Relaxed structures: Sc3Pd12Al

In Sc3Pd12Al, one Pd atom in 24 (site 2 of 5) was replaced by Cu or Au. All runs used one cell of 32 atoms, in which the atoms and the lattice relaxed.

Sc3Pd12Al (P4/mmm), relaxed in r2SCAN:
{"group": "P4/mmm", "cell": {"a": 3.962, "c": 15.687}, "sites": [["Al", "1b", 0, 0, 0.5], ["Pd", "1c", 0.5, 0.5, 0], ["Pd", "1d", 0.5, 0.5, 0.5], ["Pd", "2h", 0.5, 0.5, 0.2539], ["Pd", "4i", 0, 0.5, 0.1269], ["Pd", "4i", 0, 0.5, 0.3816], ["Sc", "1a", 0, 0, 0], ["Sc", "2g", 0, 0, 0.2543]]}

Sc3Pd12Al (P4/mmm), relaxed in PBEsol:
{"group": "P4/mmm", "cell": {"a": 3.931, "c": 15.585}, "sites": [["Al", "1b", 0, 0, 0.5], ["Pd", "1c", 0.5, 0.5, 0], ["Pd", "1d", 0.5, 0.5, 0.5], ["Pd", "2h", 0.5, 0.5, 0.2538], ["Pd", "4i", 0, 0.5, 0.1268], ["Pd", "4i", 0, 0.5, 0.3811], ["Sc", "1a", 0, 0, 0], ["Sc", "2g", 0, 0, 0.2536]]}

Sc3Pd12Al (P4/mmm), relaxed in r2SCAN+D3(BJ)-ATM:
{"group": "P4/mmm", "cell": {"a": 3.95, "c": 15.646}, "sites": [["Al", "1b", 0, 0, 0.5], ["Pd", "1c", 0.5, 0.5, 0], ["Pd", "1d", 0.5, 0.5, 0.5], ["Pd", "2h", 0.5, 0.5, 0.2539], ["Pd", "4i", 0, 0.5, 0.1269], ["Pd", "4i", 0, 0.5, 0.3816], ["Sc", "1a", 0, 0, 0], ["Sc", "2g", 0, 0, 0.2542]]}

Cu substituting for Pd (site 2 of 5) in Sc3Pd12Al (P4/mmm), 1 in 24, relaxed in r2SCAN:
{"group": "I4/mmm", "cell": {"a": 5.631, "c": 30.862}, "sites": [["Al", "4c", 0, 0.5, 0], ["Cu", "2b", 0, 0, 0.5], ["Pd", "2a", 0, 0, 0], ["Pd", "4e", 0, 0, 0.121], ["Pd", "4e", 0, 0, 0.2503], ["Pd", "4e", 0, 0, 0.3781], ["Pd", "16m", 0.2461, 0.2461, 0.4434], ["Pd", "16m", 0.2493, 0.2493, 0.1858], ["Sc", "4d", 0, 0.5, 0.25], ["Sc", "8g", 0, 0.5, 0.1218]]}

Cu substituting for Pd (site 2 of 5) in Sc3Pd12Al (P4/mmm), 1 in 24, relaxed in PBEsol:
{"group": "I4/mmm", "cell": {"a": 5.582, "c": 30.732}, "sites": [["Al", "4c", 0, 0.5, 0], ["Cu", "2b", 0, 0, 0.5], ["Pd", "2a", 0, 0, 0], ["Pd", "4e", 0, 0, 0.1213], ["Pd", "4e", 0, 0, 0.2503], ["Pd", "4e", 0, 0, 0.3779], ["Pd", "16m", 0.2465, 0.2465, 0.4429], ["Pd", "16m", 0.2493, 0.2493, 0.186], ["Sc", "4d", 0, 0.5, 0.25], ["Sc", "8g", 0, 0.5, 0.1222]]}

Cu substituting for Pd (site 2 of 5) in Sc3Pd12Al (P4/mmm), 1 in 24, relaxed in r2SCAN+D3(BJ)-ATM:
{"group": "I4/mmm", "cell": {"a": 5.614, "c": 30.785}, "sites": [["Al", "4c", 0, 0.5, 0], ["Cu", "2b", 0, 0, 0.5], ["Pd", "2a", 0, 0, 0], ["Pd", "4e", 0, 0, 0.121], ["Pd", "4e", 0, 0, 0.2503], ["Pd", "4e", 0, 0, 0.3781], ["Pd", "16m", 0.2461, 0.2461, 0.4433], ["Pd", "16m", 0.2493, 0.2493, 0.1858], ["Sc", "4d", 0, 0.5, 0.25], ["Sc", "8g", 0, 0.5, 0.1218]]}

Au substituting for Pd (site 2 of 5) in Sc3Pd12Al (P4/mmm), 1 in 24, relaxed in r2SCAN:
{"group": "I4/mmm", "cell": {"a": 5.618, "c": 31.387}, "sites": [["Al", "4c", 0, 0.5, 0], ["Au", "2b", 0, 0, 0.5], ["Pd", "2a", 0, 0, 0], ["Pd", "4e", 0, 0, 0.1233], ["Pd", "4e", 0, 0, 0.2501], ["Pd", "4e", 0, 0, 0.3767], ["Pd", "16m", 0.2491, 0.2491, 0.0597], ["Pd", "16m", 0.2499, 0.2499, 0.1867], ["Sc", "4d", 0, 0.5, 0.25], ["Sc", "8g", 0, 0.5, 0.1233]]}

Au substituting for Pd (site 2 of 5) in Sc3Pd12Al (P4/mmm), 1 in 24, relaxed in PBEsol:
{"group": "I4/mmm", "cell": {"a": 5.575, "c": 31.168}, "sites": [["Al", "4c", 0, 0.5, 0], ["Au", "2b", 0, 0, 0.5], ["Pd", "2a", 0, 0, 0], ["Pd", "4e", 0, 0, 0.1233], ["Pd", "4e", 0, 0, 0.2501], ["Pd", "4e", 0, 0, 0.3766], ["Pd", "16m", 0.2492, 0.2492, 0.06], ["Pd", "16m", 0.2499, 0.2499, 0.1868], ["Sc", "4d", 0, 0.5, 0.25], ["Sc", "8g", 0, 0.5, 0.1236]]}

Au substituting for Pd (site 2 of 5) in Sc3Pd12Al (P4/mmm), 1 in 24, relaxed in r2SCAN+D3(BJ)-ATM:
{"group": "I4/mmm", "cell": {"a": 5.601, "c": 31.297}, "sites": [["Al", "4c", 0, 0.5, 0], ["Au", "2b", 0, 0, 0.5], ["Pd", "2a", 0, 0, 0], ["Pd", "4e", 0, 0, 0.1233], ["Pd", "4e", 0, 0, 0.25], ["Pd", "4e", 0, 0, 0.3767], ["Pd", "16m", 0.2491, 0.2491, 0.0597], ["Pd", "16m", 0.2499, 0.2499, 0.1867], ["Sc", "4d", 0, 0.5, 0.25], ["Sc", "8g", 0, 0.5, 0.1233]]}
